Relaxed structures: MoGeSi

In MoGeSi, one Mo atom in 8 (next to 8 Ge and 2 Si) was replaced by Mn, W or Pb. All runs used one cell of 24 atoms, in which the atoms and the lattice relaxed.

MoGeSi (P4/mmm), relaxed in SG4 (VASP):
{"group": "P4/mmm", "cell": {"a": 3.241, "c": 8.004}, "sites": [["Ge", "2h", 0.5, 0.5, 0.1672], ["Mo", "1a", 0, 0, 0], ["Mo", "1d", 0.5, 0.5, 0.5], ["Si", "2g", 0, 0, 0.3401]]}

Mn substituting for Mo (next to 8 Ge and 2 Si) in MoGeSi (P4/mmm), 1 in 8, spin-polarized, relaxed in r2SCAN (VASP):
{"group": "I4/mmm", "cell": {"a": 6.502, "c": 15.978}, "sites": [["Ge", "16m", 0.2466, 0.2466, 0.0826], ["Mn", "2a", 0, 0, 0], ["Mo", "2b", 0, 0, 0.5], ["Mo", "4c", 0, 0.5, 0], ["Mo", "8f", 0.25, 0.25, 0.25], ["Si", "4e", 0, 0, 0.1715], ["Si", "4e", 0, 0, 0.3308], ["Si", "8g", 0, 0.5, 0.1696]]}

Mn substituting for Mo (next to 8 Ge and 2 Si) in MoGeSi (P4/mmm), 1 in 8, spin-polarized, relaxed in PBEsol (GPAW):
{"group": "I4/mmm", "cell": {"a": 6.463, "c": 15.972}, "sites": [["Ge", "16m", 0.2468, 0.2468, 0.0827], ["Mn", "2a", 0, 0, 0], ["Mo", "2b", 0, 0, 0.5], ["Mo", "4c", 0, 0.5, 0], ["Mo", "8f", 0.25, 0.25, 0.25], ["Si", "4e", 0, 0, 0.1708], ["Si", "4e", 0, 0, 0.3309], ["Si", "8g", 0, 0.5, 0.1696]]}

W substituting for Mo (next to 8 Ge and 2 Si) in MoGeSi (P4/mmm), 1 in 8, relaxed in r2SCAN (VASP):
{"group": "I4/mmm", "cell": {"a": 6.527, "c": 16.012}, "sites": [["Ge", "16m", 0.2497, 0.2497, 0.4166], ["Mo", "2b", 0, 0, 0.5], ["Mo", "4c", 0, 0.5, 0], ["Mo", "8f", 0.25, 0.25, 0.25], ["Si", "4e", 0, 0, 0.1701], ["Si", "4e", 0, 0, 0.3295], ["Si", "8g", 0, 0.5, 0.1704], ["W", "2a", 0, 0, 0]]}

W substituting for Mo (next to 8 Ge and 2 Si) in MoGeSi (P4/mmm), 1 in 8, relaxed in PBEsol (GPAW):
{"group": "I4/mmm", "cell": {"a": 6.497, "c": 16.023}, "sites": [["Ge", "16m", 0.2495, 0.2495, 0.4164], ["Mo", "2b", 0, 0, 0.5], ["Mo", "4c", 0, 0.5, 0], ["Mo", "8f", 0.25, 0.25, 0.25], ["Si", "4e", 0, 0, 0.17], ["Si", "4e", 0, 0, 0.3296], ["Si", "8g", 0, 0.5, 0.1702], ["W", "2a", 0, 0, 0]]}

Pb substituting for Mo (next to 8 Ge and 2 Si) in MoGeSi (P4/mmm), 1 in 8, relaxed in r2SCAN (VASP):
{"group": "I4/mmm", "cell": {"a": 6.654, "c": 16.363}, "sites": [["Ge", "16m", 0.2357, 0.2357, 0.4127], ["Mo", "2b", 0, 0, 0.5], ["Mo", "4c", 0, 0.5, 0], ["Mo", "8f", 0.25, 0.25, 0.25], ["Pb", "2a", 0, 0, 0], ["Si", "4e", 0, 0, 0.1802], ["Si", "4e", 0, 0, 0.3283], ["Si", "8g", 0, 0.5, 0.1706]]}

Pb substituting for Mo (next to 8 Ge and 2 Si) in MoGeSi (P4/mmm), 1 in 8, relaxed in PBEsol (GPAW):
{"group": "I4/mmm", "cell": {"a": 6.615, "c": 16.351}, "sites": [["Ge", "16m", 0.2363, 0.2363, 0.4128], ["Mo", "2b", 0, 0, 0.5], ["Mo", "4c", 0, 0.5, 0], ["Mo", "8f", 0.25, 0.25, 0.25], ["Pb", "2a", 0, 0, 0], ["Si", "4e", 0, 0, 0.1788], ["Si", "4e", 0, 0, 0.3278], ["Si", "8g", 0, 0.5, 0.1704]]}

Pb substituting for Mo (next to 8 Ge and 2 Si) in MoGeSi (P4/mmm), 1 in 8, relaxed in SG4 (VASP):
{"group": "I4/mmm", "cell": {"a": 6.599, "c": 16.343}, "sites": [["Ge", "16m", 0.2365, 0.2365, 0.4126], ["Mo", "2b", 0, 0, 0.5], ["Mo", "4c", 0, 0.5, 0], ["Mo", "8f", 0.25, 0.25, 0.25], ["Pb", "2a", 0, 0, 0], ["Si", "4e", 0, 0, 0.1785], ["Si", "4e", 0, 0, 0.3278], ["Si", "8g", 0, 0.5, 0.1703]]}
